Relaxed structures: La6RhSn2

One point defect at a time was put into La6RhSn2: La vacancy (12-fold site); Rh interstitial; H interstitial. The perfect cell has 27 atoms. Its lattice was held, and the atoms relaxed.

La6RhSn2 (P31m), relaxed in r2SCAN:
{"group": "P31m", "cell": {"a": 8.526, "c": 4.503}, "sites": [["La", "3c", 0, 0.4207, 0.0002], ["La", "3c", 0, 0.7693, 0.5], ["Rh", "1a", 0, 0, 0.9986], ["Sn", "2b", "1/3", "2/3", 0.5004]]}

La6RhSn2 (P31m), relaxed in PBEsol:
{"group": "P31m", "cell": {"a": 8.48, "c": 4.297}, "sites": [["La", "3c", 0, 0.4116, 0.9998], ["La", "3c", 0, 0.7624, 0.5], ["Rh", "1a", 0, 0, 0.001], ["Sn", "2b", "1/3", "2/3", 0.4997]]}

A neutral La vacancy (12-fold site) in La6RhSn2 (P31m), 27-atom cell, relaxed in r2SCAN:
26
Lattice="8.5259 0 4.5029 -4.263 7.3837 4.5029 -4.263 -7.3837 4.5029" pbc="T T T"
Rh 0.463 0 0.25
La 0.973 -1.771 2.333
La 0.973 1.771 2.333
La -2.041 0 2.663
La -1.934 -3.203 4.481
Rh 0.534 0 4.489
La 3.749 0 4.467
La -1.934 3.203 4.481
La -2.04 0 6.416
Sn 4.213 -2.577 6.728
La 1.005 -1.764 6.672
La 1.005 1.764 6.672
Sn 4.213 2.577 6.728
Sn -0.041 -4.866 6.775
Sn -4.385 -2.45 6.751
Sn -4.385 2.45 6.751
Sn -0.041 4.866 6.775
Rh 0.254 0 8.733
La -1.79 -2.786 8.99
La -4.974 0 9.011
La 3.522 0 9.031
La -1.79 2.786 8.99
La 2.471 -4.478 9.05
La 2.471 4.478 9.05
La 0.767 -1.537 11.245
La 0.767 1.537 11.245

A neutral La vacancy (12-fold site) in La6RhSn2 (P31m), 27-atom cell, relaxed in PBEsol:
26
Lattice="8.4797 0 4.2973 -4.2399 7.3436 4.2973 -4.2399 -7.3436 4.2973" pbc="T T T"
La 1.021 -1.788 2.234
La 1.021 1.788 2.234
La -2.053 0 2.408
La -1.86 -3.124 4.295
Rh 0.129 0 4.284
La 3.691 0 4.261
La -1.86 3.124 4.295
La -2.072 0 6.152
Sn 4.218 -2.55 6.399
Sn -4.349 -2.427 6.433
La 1.044 -1.762 6.378
La 1.044 1.762 6.378
Sn -4.349 2.427 6.433
Sn 4.218 2.55 6.399
Sn -0.04 -4.805 6.506
Sn -0.04 4.805 6.506
Rh 0.138 0 8.399
La 2.515 -4.49 8.598
La -1.779 -2.721 8.615
La 3.48 0 8.558
La -1.779 2.721 8.615
La 2.515 4.49 8.598
La -4.932 0 8.654
Rh -8.088 0 8.791
La 0.85 -1.6 10.734
La 0.85 1.6 10.734

A neutral Rh interstitial in La6RhSn2 (P31m), 27-atom cell, relaxed in r2SCAN:
28
Lattice="8.5259 0 4.5029 -4.263 7.3837 4.5029 -4.263 -7.3837 4.5029" pbc="T T T"
La 0.908 -1.695 2.207
La -2.03 0.002 2.207
La 0.962 1.791 2.275
Rh 0.136 0.361 4.438
Rh -4.186 -7.126 4.525
La -1.956 -3.262 4.459
La 3.353 0.052 4.585
La -1.739 2.992 4.585
La 0.896 -1.649 6.642
La -1.985 0.014 6.642
Sn 4.204 -2.508 6.722
Sn -4.382 2.449 6.722
Sn 4.182 2.407 6.846
Sn -0.115 4.888 6.846
Sn -0.133 -4.824 6.898
Sn -4.219 -2.465 6.898
La 0.87 1.632 7.129
La 3.629 -0.131 9.048
La -2.037 3.14 9.048
La 2.35 4.195 9.021
La 2.3 -3.96 9.106
La -4.688 0.074 9.106
La -1.732 -2.875 9.207
Rh 0.912 -1.014 9.214
Rh -1.443 0.346 9.214
La 0.848 1.594 11.034
La 0.985 -1.82 11.752
La -2.177 0.006 11.752

A neutral Rh interstitial in La6RhSn2 (P31m), 27-atom cell, relaxed in PBEsol:
28
Lattice="8.4797 0 4.2973 -4.2399 7.3436 4.2973 -4.2399 -7.3436 4.2973" pbc="T T T"
La 0.949 -1.707 2.172
La -2.061 0.031 2.172
La 0.979 1.821 2.226
La -1.903 -3.171 4.297
Rh -4.17 -7.098 4.373
La 3.361 0.014 4.366
Rh 0.076 0.256 4.367
La -1.776 2.98 4.366
La 0.98 -1.81 6.198
La -2.166 0.005 6.198
Sn 4.222 -2.513 6.41
Sn -4.395 2.463 6.41
Sn 4.134 2.419 6.51
Sn -0.08 4.852 6.51
Sn -0.126 -4.825 6.614
Sn -4.224 -2.459 6.614
La 0.867 1.627 6.753
La 3.526 -0.126 8.615
La -1.98 3.053 8.615
La 2.407 4.293 8.61
La 2.348 -4.035 8.71
Rh 0.925 -0.941 8.72
La -4.776 0.079 8.71
Rh -1.386 0.393 8.72
La -1.649 -2.731 8.75
La 0.859 1.612 10.575
La 0.999 -1.834 11.251
La -2.196 0.01 11.251

A neutral H interstitial in La6RhSn2 (P31m), 27-atom cell, relaxed in r2SCAN:
28
Lattice="8.5259 0 4.5029 -4.263 7.3837 4.5029 -4.263 -7.3837 4.5029" pbc="T T T"
La 0.978 -1.768 2.146
La -2.036 0.006 2.191
La 0.923 1.627 2.186
Rh -0.09 -0.491 4.407
La -1.838 3.117 4.419
La 3.518 -0.046 4.461
La -1.691 -2.974 4.577
La 0.932 1.649 6.535
Sn -4.318 -2.452 6.719
Sn 4.236 2.468 6.682
Sn -0.044 4.906 6.742
Sn 0 -4.962 6.778
Sn 4.228 -2.399 6.799
Sn -4.188 2.441 6.785
La 0.936 -1.647 7.023
La -1.85 -0.009 6.965
La 2.432 -4.229 9.013
La -1.932 -3.182 8.958
H -2.631 -0.839 9.033
La -4.883 -0.049 8.999
La 3.562 0.09 9.039
La 2.356 4.103 8.966
Rh 4.035 6.968 8.981
Rh 0.559 0.967 9.1
La -1.736 3.129 9.065
La 0.93 -1.641 11.095
La -1.9 -0.012 11.142
La 1.038 1.788 11.571

A neutral H interstitial in La6RhSn2 (P31m), 27-atom cell, relaxed in PBEsol:
28
Lattice="8.4797 0 4.2973 -4.2399 7.3436 4.2973 -4.2399 -7.3436 4.2973" pbc="T T T"
La 0.986 1.715 2.12
La -2.038 -0.006 2.217
La -1.709 -2.993 4.323
Rh 0.087 -0.281 4.29
La 3.455 -0.036 4.276
La -1.8 3.079 4.26
La 0.994 1.738 6.231
La -3.231 5.553 6.34
Sn -4.266 -2.456 6.401
Sn 4.216 2.456 6.405
Sn -0.021 -4.902 6.468
Sn 4.221 -2.429 6.471
La -1.98 0.026 6.472
Sn -4.23 2.439 6.461
Sn -0.014 4.876 6.459
La 0.997 -1.737 6.587
La 2.476 -4.337 8.6
La -1.803 -2.986 8.569
H -2.701 -0.792 8.564
La -4.911 -0.039 8.595
La 3.408 0.056 8.611
Rh 0.34 0.406 8.61
La -1.701 2.987 8.622
La 2.435 4.242 8.59
Rh 4.045 7.184 8.618
La 0.99 -1.724 10.699
La -1.978 0.037 10.655
La 1.013 1.783 11.015
